Relaxed structures: TiO

Films of TiO with (010) faces were cut to different thicknesses. Each has the bulk's composition, and bare surfaces. The in-plane lattice was held at the bulk's, and all atoms relaxed.

TiO (C2/m), relaxed in LDA (VASP):
{"group": "C2/m", "cell": {"a": 9.14, "b": 4.09, "c": 5.712, "beta": 107.35}, "sites": [["O", "2b", 0, 0.5, 0], ["O", "4i", 0.1681, 0, 0.8312], ["O", "4i", 0.1689, 0, 0.3417], ["Ti", "2c", 0, 0, 0.5], ["Ti", "4i", 0.153, 0.5, 0.3233], ["Ti", "4i", 0.1661, 0.5, 0.8323]]}

The (010) surface of TiO (C2/m), 4.1 Å film, relaxed in LDA (VASP):
20
Lattice="5.7123 0.0004 0 -2.7275 8.7236 0 0 0 15.045" pbc="T T F"
O 0 0 6.301
O 2.837 2.799 6.406
O 0.141 2.871 6.391
O 0.148 5.925 6.406
O 2.844 5.853 6.391
Ti 1.492 4.362 6.533
Ti 1.452 1.322 6.63
Ti 1.532 7.402 6.63
Ti 4.363 1.524 6.655
Ti -1.378 7.2 6.655
Ti -0.014 2.838 8.39
Ti 2.896 3.04 8.415
Ti 0.089 5.684 8.415
Ti 2.999 5.886 8.39
Ti 2.856 0 8.512
O 1.512 1.563 8.639
O 1.473 7.161 8.639
O 4.208 1.491 8.654
O -1.364 4.362 8.744
O -1.223 7.233 8.654

The (010) surface of TiO (C2/m), 6.1 Å film, relaxed in LDA (VASP):
30
Lattice="5.7123 0.0004 0 -2.7275 8.7236 0 0 0 17.09" pbc="T T F"
O 0 0 6.26
O 2.846 2.808 6.468
O 0.166 2.865 6.453
O 0.138 5.916 6.468
O 2.819 5.859 6.453
Ti 1.489 1.293 6.57
Ti 4.371 1.534 6.614
Ti 1.492 4.362 6.627
Ti -1.386 7.19 6.614
Ti 1.496 7.431 6.57
Ti 2.856 0 8.545
O 1.468 1.45 8.545
O 4.359 1.452 8.545
Ti 0.081 2.957 8.545
Ti 2.951 2.998 8.545
O -1.364 4.362 8.545
Ti 0.034 5.726 8.545
Ti 2.904 5.767 8.545
O -1.374 7.272 8.545
O 1.517 7.274 8.545
Ti 1.489 1.293 10.52
Ti 4.371 1.534 10.476
Ti 1.492 4.362 10.463
Ti -1.386 7.19 10.476
Ti 1.496 7.431 10.52
O 2.846 2.808 10.622
O 0.166 2.865 10.637
O 0.138 5.916 10.622
O 2.819 5.859 10.637
O 0 0 10.83

The (010) surface of TiO (C2/m), 8.2 Å film, relaxed in LDA (VASP):
40
Lattice="5.7123 0.0004 0 -2.7275 8.7236 0 0 0 19.1349" pbc="T T F"
O 0 0 6.271
O 2.845 2.807 6.45
O 0.152 2.862 6.442
O 0.139 5.917 6.45
O 2.833 5.862 6.442
Ti 1.472 1.305 6.582
Ti 4.363 1.515 6.613
Ti 1.492 4.362 6.575
Ti -1.379 7.209 6.613
Ti 1.513 7.419 6.582
Ti 0.066 2.932 8.517
Ti 2.919 3.019 8.512
O -1.364 4.362 8.534
Ti 0.066 5.705 8.512
Ti 2.919 5.792 8.517
Ti 2.856 0 8.567
O 1.482 1.457 8.559
O 4.309 1.469 8.556
O -1.324 7.255 8.556
O 1.503 7.267 8.559
O 0 0 10.601
Ti 1.43 1.343 10.623
Ti 4.283 1.43 10.618
O 0.04 2.893 10.579
O 2.867 2.906 10.576
Ti 1.492 4.362 10.568
O 0.118 5.818 10.576
O 2.945 5.831 10.579
Ti -1.298 7.294 10.618
Ti 1.555 7.381 10.623
Ti -0.015 2.848 12.522
Ti 3 5.876 12.522
Ti 2.856 0 12.56
Ti 2.877 3.057 12.553
Ti 0.108 5.667 12.553
O 4.197 1.5 12.693
O 1.503 1.556 12.685
O -1.212 7.224 12.693
O 1.482 7.168 12.685
O -1.364 4.362 12.864
